Relaxed structures: KNaAl2Te4

A uniaxial stress strained KNaAl2Te4 along [001]. Positive strain is tensile. The atoms and the rest of the lattice relaxed, so that the only stress is the imposed one.

KNaAl2Te4 (I422), relaxed in rev-vdW-DF2 (VASP):
{"group": "I422", "cell": {"a": 8.375, "c": 6.912}, "sites": [["Al", "4c", 0, 0.5, 0], ["K", "2a", 0, 0, 0], ["Na", "2b", 0, 0, 0.5], ["Te", "8j", 0.1715, 0.3285, 0.75]]}

KNaAl2Te4 (I422), relaxed in r2SCAN (our DFT code):
{"group": "I422", "cell": {"a": 8.487, "c": 6.923}, "sites": [["Al", "4c", 0, 0.5, 0], ["K", "2a", 0, 0, 0], ["Na", "2b", 0, 0, 0.5], ["Te", "8j", 0.167, 0.333, 0.75]]}

KNaAl2Te4 (I422), relaxed in vdW-DF-cx (SIESTA):
{"group": "I422", "cell": {"a": 8.373, "c": 6.939}, "sites": [["Al", "4c", 0, 0.5, 0], ["K", "2a", 0, 0, 0], ["Na", "2b", 0, 0, 0.5], ["Te", "8j", 0.1724, 0.3276, 0.75]]}

KNaAl2Te4 (I422), -3% uniaxial strain along [001], relaxed in PBEsol (our DFT code):
{"group": "I422", "cell": {"a": 8.374, "c": 6.638}, "sites": [["Al", "4c", 0, 0.5, 0], ["K", "2a", 0, 0, 0], ["Na", "2b", 0, 0, 0.5], ["Te", "8j", 0.1729, 0.3271, 0.75]]}

KNaAl2Te4 (I422), -3% uniaxial strain along [001], relaxed in r2SCAN (our DFT code):
{"group": "I422", "cell": {"a": 8.541, "c": 6.715}, "sites": [["Al", "4c", 0, 0.5, 0], ["K", "2a", 0, 0, 0], ["Na", "2b", 0, 0, 0.5], ["Te", "8j", 0.1681, 0.3319, 0.75]]}

KNaAl2Te4 (I422), -3% uniaxial strain along [001], relaxed in vdW-DF-cx (SIESTA):
{"group": "I422", "cell": {"a": 8.425, "c": 6.731}, "sites": [["Al", "4c", 0, 0.5, 0], ["K", "2a", 0, 0, 0], ["Na", "2b", 0, 0, 0.5], ["Te", "8j", 0.1735, 0.3265, 0.75]]}

KNaAl2Te4 (I422), -1.5% uniaxial strain along [001], relaxed in PBEsol (our DFT code):
{"group": "I422", "cell": {"a": 8.342, "c": 6.741}, "sites": [["Al", "4c", 0, 0.5, 0], ["K", "2a", 0, 0, 0], ["Na", "2b", 0, 0, 0.5], ["Te", "8j", 0.1724, 0.3276, 0.75]]}

KNaAl2Te4 (I422), -1.5% uniaxial strain along [001], relaxed in r2SCAN (our DFT code):
{"group": "I422", "cell": {"a": 8.512, "c": 6.819}, "sites": [["Al", "4c", 0, 0.5, 0], ["K", "2a", 0, 0, 0], ["Na", "2b", 0, 0, 0.5], ["Te", "8j", 0.1676, 0.3324, 0.75]]}

KNaAl2Te4 (I422), -1.5% uniaxial strain along [001], relaxed in vdW-DF-cx (SIESTA):
{"group": "I422", "cell": {"a": 8.398, "c": 6.835}, "sites": [["Al", "4c", 0, 0.5, 0], ["K", "2a", 0, 0, 0], ["Na", "2b", 0, 0, 0.5], ["Te", "8j", 0.1729, 0.3271, 0.75]]}

KNaAl2Te4 (I422), +1.5% uniaxial strain along [001], relaxed in PBEsol (our DFT code):
{"group": "I422", "cell": {"a": 8.294, "c": 6.946}, "sites": [["Al", "4c", 0, 0.5, 0], ["K", "2a", 0, 0, 0], ["Na", "2b", 0, 0, 0.5], ["Te", "8j", 0.1712, 0.3288, 0.75]]}

KNaAl2Te4 (I422), +1.5% uniaxial strain along [001], relaxed in r2SCAN (our DFT code):
{"group": "I422", "cell": {"a": 8.464, "c": 7.027}, "sites": [["Al", "4c", 0, 0.5, 0], ["K", "2a", 0, 0, 0], ["Na", "2b", 0, 0, 0.5], ["Te", "8j", 0.1664, 0.3336, 0.75]]}

KNaAl2Te4 (I422), +1.5% uniaxial strain along [001], relaxed in vdW-DF-cx (SIESTA):
{"group": "I422", "cell": {"a": 8.343, "c": 7.043}, "sites": [["Al", "4c", 0, 0.5, 0], ["K", "2a", 0, 0, 0], ["Na", "2b", 0, 0, 0.5], ["Te", "8j", 0.172, 0.328, 0.75]]}

KNaAl2Te4 (I422), +3% uniaxial strain along [001], relaxed in PBEsol (our DFT code):
{"group": "I422", "cell": {"a": 8.273, "c": 7.049}, "sites": [["Al", "4c", 0, 0.5, 0], ["K", "2a", 0, 0, 0], ["Na", "2b", 0, 0, 0.5], ["Te", "8j", 0.1705, 0.3295, 0.75]]}

KNaAl2Te4 (I422), +3% uniaxial strain along [001], relaxed in rev-vdW-DF2 (VASP):
{"group": "I422", "cell": {"a": 8.332, "c": 7.119}, "sites": [["Al", "4c", 0, 0.5, 0], ["K", "2a", 0, 0, 0], ["Na", "2b", 0, 0, 0.5], ["Te", "8j", 0.1703, 0.3297, 0.75]]}

KNaAl2Te4 (I422), +3% uniaxial strain along [001], relaxed in r2SCAN (our DFT code):
{"group": "I422", "cell": {"a": 8.446, "c": 7.131}, "sites": [["Al", "4c", 0, 0.5, 0], ["K", "2a", 0, 0, 0], ["Na", "2b", 0, 0, 0.5], ["Te", "8j", 0.1658, 0.3342, 0.75]]}

KNaAl2Te4 (I422), +3% uniaxial strain along [001], relaxed in vdW-DF-cx (SIESTA):
{"group": "I422", "cell": {"a": 8.319, "c": 7.147}, "sites": [["Al", "4c", 0, 0.5, 0], ["K", "2a", 0, 0, 0], ["Na", "2b", 0, 0, 0.5], ["Te", "8j", 0.1715, 0.3285, 0.75]]}

KNaAl2Te4 (I422), +3% uniaxial strain along [001], other dimensions held, relaxed in PBEsol (our DFT code):
{"group": "I422", "cell": {"a": 8.316, "c": 7.049}, "sites": [["Al", "4c", 0, 0.5, 0], ["K", "2a", 0, 0, 0], ["Na", "2b", 0, 0, 0.5], ["Te", "8j", 0.1697, 0.3303, 0.75]]}

KNaAl2Te4 (I422), +3% uniaxial strain along [001], other dimensions held, relaxed in r2SCAN (our DFT code):
{"group": "I422", "cell": {"a": 8.487, "c": 7.131}, "sites": [["Al", "4c", 0, 0.5, 0], ["K", "2a", 0, 0, 0], ["Na", "2b", 0, 0, 0.5], ["Te", "8j", 0.1651, 0.3349, 0.75]]}

KNaAl2Te4 (I422), +3% uniaxial strain along [001], other dimensions held, relaxed in vdW-DF-cx (SIESTA):
{"group": "I422", "cell": {"a": 8.373, "c": 7.147}, "sites": [["Al", "4c", 0, 0.5, 0], ["K", "2a", 0, 0, 0], ["Na", "2b", 0, 0, 0.5], ["Te", "8j", 0.1705, 0.3295, 0.75]]}
